Relaxed structures: BaSnO2S

In BaSnO2S, every S atom was replaced by Se or Te. Each began in the structure of BaSnO2S, and the atoms and the lattice relaxed within its symmetry.

BaSnO2Se (P4/mmm), unstable to distortion according to a learned potential, relaxed in PBEsol (GPAW):
{"group": "P4/mmm", "cell": {"a": 4.29, "c": 5.193}, "sites": [["Ba", "1d", 0.5, 0.5, 0.5], ["O", "2f", 0, 0.5, 0], ["Se", "1b", 0, 0, 0.5], ["Sn", "1a", 0, 0, 0]]}

BaSnO2Te (P4/mmm), unstable to distortion according to a learned potential, relaxed in PBEsol (GPAW):
{"group": "P4/mmm", "cell": {"a": 4.435, "c": 5.544}, "sites": [["Ba", "1d", 0.5, 0.5, 0.5], ["O", "2f", 0, 0.5, 0], ["Sn", "1a", 0, 0, 0], ["Te", "1b", 0, 0, 0.5]]}

BaSnO2Se (P4/mmm), held on the lattice of BaSnO2S, relaxed in PBEsol (GPAW):
{"group": "P4/mmm", "cell": {"a": 4.225, "c": 4.967}, "sites": [["Ba", "1d", 0.5, 0.5, 0.5], ["O", "2f", 0, 0.5, 0], ["Se", "1b", 0, 0, 0.5], ["Sn", "1a", 0, 0, 0]]}
